Crystal record: ScTiRuCu (P4mm)

This crystal was derived from ZrTiRuCu (P4mm; itself made from CuZr by substitution) by replacing Zr by Sc.

Method
Structure relaxed by PBEsol in the program GPAW. Also run on that structure: r2SCAN (VASP). Relaxed separately: the machine-learned potential PET-MAD-S 1.6 and PBE (Quantum ESPRESSO).

Computing times, on virtual CPUs of a shared server
Method | k-points | One run
PBEsol (GPAW) | 12×12×6 | 2.1 min on 2 CPUs
PBE (Quantum ESPRESSO) | 12×12×6 | not given
r2SCAN (VASP) | 12×12×6 | not given
PET-MAD-S 1.6 | n/a | under 1 s on 1 CPU
One run is the wall time to compute the 4-atom cell from scratch, at fixed geometry with those k-points, plus any analysis of its bands, orbitals and charges, which differs between methods.

The density of states is a broadened average over interpolated bands, and can be 20% or more from the value at the Fermi level itself. The Fermi velocity is from interpolated bands, which at times puts it 10 to 20% too low.

Structure
data_ScTiRuCu
_symmetry_space_group_name_H-M 'P4mm'
_symmetry_Int_Tables_number 99
_cell_length_a 3.112
_cell_length_b 3.112
_cell_length_c 6.29
_cell_angle_alpha 90
_cell_angle_beta 90
_cell_angle_gamma 90
loop_
_atom_site_label
_atom_site_fract_x
_atom_site_fract_y
_atom_site_fract_z
Ti1 0.5 0.5 0.2431
Cu1 0 0 0.48
Sc1 0.5 0.5 0.7527
Ru1 0 0 0.0243

Properties
Property | PBEsol | PET-MAD-S 1.6 | r2SCAN | PBE
Formation energy (eV/atom) | −0.427 | −0.502 | n/a | n/a
Volume per atom (Å³) | 15.23 | 15.58 | n/a | 15.80
Bulk modulus (GPa) | n/a | 114 | n/a | n/a
Density of states at E_F (states/eV per atom) | 0.79 | n/a | 0.69 | 0.81
Mean Fermi velocity (10⁵ m/s) | 3.5 | n/a | 3.9 | 3.4

It has no band gap in PBEsol.

Stability
At 0 K, PET-MAD-S 1.6 finds no imaginary vibration in a supercell of 16 atoms.